Relaxed structures: SnGeTe2

In SnGeTe2, a fraction x of the Te atoms was replaced by Se. Every composition used one cell of 8 atoms with 4 of these sites, and the atoms and the lattice relaxed.

SnGeTe2 (Cm), relaxed in PBE (CP2K):
{"group": "Cm", "cell": {"a": 8.038, "b": 4.368, "c": 7.57, "beta": 108.3}, "sites": [["Ge", "2a", 0.0166, 0.5, 0.5039], ["Sn", "2a", 0.0019, 0, 0.0027], ["Te", "2a", 0.2049, 0, 0.7233], ["Te", "2a", 0.2136, 0.5, 0.2491]]}

Sn2Ge2Te3Se (Cm), relaxed in r2SCAN (VASP):
{"group": "Cm", "cell": {"a": 15.127, "b": 4.269, "c": 7.373, "beta": 99.14}, "sites": [["Ge", "2a", 0.2405, 0, 0.7364], ["Ge", "2a", 0.2458, 0.5, 0.2301], ["Se", "2a", 0.3871, 0, 0.1161], ["Sn", "2a", 0.4854, 0.5, 0.9932], ["Sn", "2a", 0.4885, 0, 0.4703], ["Te", "2a", 0.1428, 0.5, 0.8674], ["Te", "2a", 0.1514, 0, 0.3688], ["Te", "2a", 0.3796, 0.5, 0.6126]]}

Sn2Ge2Te3Se (Cm), relaxed in PBEsol (VASP):
{"group": "Cm", "cell": {"a": 14.356, "b": 4.239, "c": 7.329, "beta": 99.85}, "sites": [["Ge", "2a", 0.247, 0, 0.7461], ["Ge", "2a", 0.2522, 0.5, 0.2304], ["Se", "2a", 0.3771, 0, 0.1085], ["Sn", "2a", 0.4891, 0.5, 0.997], ["Sn", "2a", 0.4944, 0, 0.4728], ["Te", "2a", 0.137, 0.5, 0.8639], ["Te", "2a", 0.1492, 0, 0.3669], ["Te", "2a", 0.375, 0.5, 0.6095]]}

Sn2Ge2Te3Se (Cm), relaxed in PBE (CP2K):
{"group": "Cm", "cell": {"a": 15.217, "b": 4.314, "c": 7.449, "beta": 99.32}, "sites": [["Ge", "2a", 0.2409, 0, 0.7389], ["Ge", "2a", 0.2467, 0.5, 0.2303], ["Se", "2a", 0.3846, 0, 0.1141], ["Sn", "2a", 0.4851, 0.5, 0.9936], ["Sn", "2a", 0.4893, 0, 0.4718], ["Te", "2a", 0.1421, 0.5, 0.8668], ["Te", "2a", 0.151, 0, 0.3675], ["Te", "2a", 0.3812, 0.5, 0.6121]]}

SnGeTeSe (Cm), relaxed in r2SCAN (VASP):
{"group": "Cm", "cell": {"a": 14.205, "b": 4.204, "c": 7.791, "beta": 102.72}, "sites": [["Ge", "2a", 0.2423, 0.5, 0.2181], ["Ge", "2a", 0.2598, 0, 0.7434], ["Se", "2a", 0.1261, 0.5, 0.9146], ["Se", "2a", 0.3603, 0.5, 0.6707], ["Sn", "2a", 0.0045, 0, 0.9912], ["Sn", "2a", 0.4977, 0, 0.5079], ["Te", "2a", 0.1252, 0, 0.4099], ["Te", "2a", 0.3632, 0, 0.1492]]}

SnGeTeSe (Cm), relaxed in PBEsol (VASP):
{"group": "Cm", "cell": {"a": 14.048, "b": 4.178, "c": 7.264, "beta": 100.07}, "sites": [["Ge", "2a", 0.2469, 0.5, 0.2461], ["Ge", "2a", 0.2533, 0, 0.7522], ["Se", "2a", 0.1356, 0.5, 0.9069], ["Se", "2a", 0.354, 0.5, 0.6456], ["Sn", "2a", 0.007, 0, 0.9885], ["Sn", "2a", 0.493, 0, 0.5248], ["Te", "2a", 0.122, 0, 0.3975], ["Te", "2a", 0.3673, 0, 0.1436]]}

SnGeTeSe (Cm), relaxed in PBE (CP2K):
{"group": "Cm", "cell": {"a": 14.316, "b": 4.26, "c": 7.814, "beta": 102.25}, "sites": [["Ge", "2a", 0.2437, 0.5, 0.221], ["Ge", "2a", 0.2576, 0, 0.7427], ["Se", "2a", 0.1279, 0.5, 0.9127], ["Se", "2a", 0.3598, 0.5, 0.6669], ["Sn", "2a", 0.0042, 0, 0.9892], ["Sn", "2a", 0.497, 0, 0.5109], ["Te", "2a", 0.1244, 0, 0.4107], ["Te", "2a", 0.3645, 0, 0.1509]]}

Sn2Ge2TeSe3 (Cm), relaxed in r2SCAN (VASP):
{"group": "Cm", "cell": {"a": 14.865, "b": 4.136, "c": 7.123, "beta": 98.81}, "sites": [["Ge", "2a", 0.2424, 0.5, 0.2463], ["Ge", "2a", 0.2428, 0, 0.7209], ["Se", "2a", 0.1533, 0, 0.3723], ["Se", "2a", 0.3773, 0, 0.1123], ["Se", "2a", 0.39, 0.5, 0.6143], ["Sn", "2a", 0.4813, 0.5, 0.9853], ["Sn", "2a", 0.4892, 0, 0.4751], ["Te", "2a", 0.1448, 0.5, 0.8685]]}

Sn2Ge2TeSe3 (Cm), relaxed in PBEsol (VASP):
{"group": "Cm", "cell": {"a": 13.985, "b": 4.118, "c": 7.107, "beta": 99.59}, "sites": [["Ge", "2a", 0.2495, 0.5, 0.2756], ["Ge", "2a", 0.2521, 0, 0.7501], ["Se", "2a", 0.1169, 0, 0.3887], ["Se", "2a", 0.1305, 0.5, 0.8915], ["Se", "2a", 0.3541, 0.5, 0.6317], ["Sn", "2a", 0.0046, 0.5, 0.5238], ["Sn", "2a", 0.013, 0, 0.0102], ["Te", "2a", 0.3582, 0, 0.1333]]}

Sn2Ge2TeSe3 (Cm), relaxed in PBE (CP2K):
{"group": "Cm", "cell": {"a": 14.704, "b": 4.199, "c": 7.248, "beta": 99.21}, "sites": [["Ge", "2a", 0.2439, 0.5, 0.2477], ["Ge", "2a", 0.2452, 0, 0.7218], ["Se", "2a", 0.1504, 0, 0.3707], ["Se", "2a", 0.3761, 0, 0.112], ["Se", "2a", 0.3865, 0.5, 0.6126], ["Sn", "2a", 0.4835, 0.5, 0.9853], ["Sn", "2a", 0.4909, 0, 0.4771], ["Te", "2a", 0.1445, 0.5, 0.8679]]}

SnGeSe2 (Cm), relaxed in r2SCAN (VASP):
{"group": "Cm", "cell": {"a": 7.576, "b": 4.069, "c": 7.064, "beta": 108.13}, "sites": [["Ge", "2a", 0.0211, 0.5, 0.5037], ["Se", "2a", 0.2021, 0, 0.7214], ["Se", "2a", 0.2117, 0.5, 0.2506], ["Sn", "2a", 0.0021, 0, 0.0033]]}

SnGeSe2 (Cm), relaxed in PBEsol (VASP):
{"group": "Cm", "cell": {"a": 7.1, "b": 4.057, "c": 7.063, "beta": 109.13}, "sites": [["Ge", "2a", 0.4997, 0, 0.4997], ["Se", "2a", 0.2163, 0, 0.7222], ["Se", "2a", 0.228, 0.5, 0.2577], ["Sn", "2a", 0.4931, 0.5, 0.9994]]}

SnGeSe2 (Cm), relaxed in PBE (CP2K):
{"group": "Cm", "cell": {"a": 7.501, "b": 4.137, "c": 7.18, "beta": 108.6}, "sites": [["Ge", "2a", 0.0153, 0.5, 0.5027], ["Se", "2a", 0.2056, 0, 0.7212], ["Se", "2a", 0.2162, 0.5, 0.253], ["Sn", "2a", 0.4998, 0.5, 0.0021]]}
